Relaxed structures: ZrW4Ti3Si8

A uniaxial stress strained ZrW4Ti3Si8 along [100]. Positive strain is tensile. Indices refer to the conventional cell of the ordered crystal (Pm). The atoms and the rest of the lattice relaxed, so that the only stress is the imposed one.

ZrW4Ti3Si8 (Pm), -1.5% uniaxial strain along [100], spin-polarized, relaxed in PBE:
{"group": "Pm", "cell": {"a": 6.022, "b": 4.033, "c": 9.791, "beta": 90.6}, "sites": [["Si", "1a", 0.0316, 0, 0.3181], ["Si", "1a", 0.0352, 0, 0.8295], ["Si", "1a", 0.5453, 0, 0.9263], ["Si", "1a", 0.5654, 0, 0.4225], ["Si", "1b", 0.4622, 0.5, 0.0736], ["Si", "1b", 0.4732, 0.5, 0.573], ["Si", "1b", 0.9451, 0.5, 0.6825], ["Si", "1b", 0.9461, 0.5, 0.176], ["Ti", "1a", 0.1731, 0, 0.0709], ["Ti", "1a", 0.6752, 0, 0.6839], ["Ti", "1b", 0.3247, 0.5, 0.3182], ["W", "1a", 0.6747, 0, 0.1742], ["W", "1b", 0.3253, 0.5, 0.8219], ["W", "1b", 0.8198, 0.5, 0.9306], ["W", "1b", 0.8248, 0.5, 0.428], ["Zr", "1a", 0.1784, 0, 0.5709]]}

ZrW4Ti3Si8 (Pm), -0.75% uniaxial strain along [100], spin-polarized, relaxed in PBE:
{"group": "Pm", "cell": {"a": 6.068, "b": 4.019, "c": 9.779, "beta": 90.6}, "sites": [["Si", "1a", 0.031, 0, 0.318], ["Si", "1a", 0.0349, 0, 0.8294], ["Si", "1a", 0.5457, 0, 0.9266], ["Si", "1a", 0.5648, 0, 0.4227], ["Si", "1b", 0.4623, 0.5, 0.0735], ["Si", "1b", 0.4734, 0.5, 0.5727], ["Si", "1b", 0.9457, 0.5, 0.6826], ["Si", "1b", 0.9459, 0.5, 0.176], ["Ti", "1a", 0.1736, 0, 0.0706], ["Ti", "1a", 0.676, 0, 0.6842], ["Ti", "1b", 0.3239, 0.5, 0.3178], ["W", "1a", 0.6749, 0, 0.1747], ["W", "1b", 0.3253, 0.5, 0.8214], ["W", "1b", 0.819, 0.5, 0.9308], ["W", "1b", 0.8245, 0.5, 0.4284], ["Zr", "1a", 0.1791, 0, 0.5706]]}

ZrW4Ti3Si8 (Pm), +1.5% uniaxial strain along [100], other dimensions held, spin-polarized, relaxed in PBE:
{"group": "Pm", "cell": {"a": 6.206, "b": 4.004, "c": 9.768, "beta": 90.62}, "sites": [["Si", "1a", 0.0292, 0, 0.3178], ["Si", "1a", 0.0338, 0, 0.8294], ["Si", "1a", 0.5476, 0, 0.9272], ["Si", "1a", 0.5631, 0, 0.423], ["Si", "1b", 0.463, 0.5, 0.0731], ["Si", "1b", 0.474, 0.5, 0.572], ["Si", "1b", 0.9449, 0.5, 0.1761], ["Si", "1b", 0.9473, 0.5, 0.6827], ["Ti", "1a", 0.1753, 0, 0.0702], ["Ti", "1a", 0.6785, 0, 0.6846], ["Ti", "1b", 0.3215, 0.5, 0.3168], ["W", "1a", 0.6754, 0, 0.1759], ["W", "1b", 0.3254, 0.5, 0.8204], ["W", "1b", 0.8166, 0.5, 0.9312], ["W", "1b", 0.823, 0.5, 0.4294], ["Zr", "1a", 0.1811, 0, 0.5702]]}
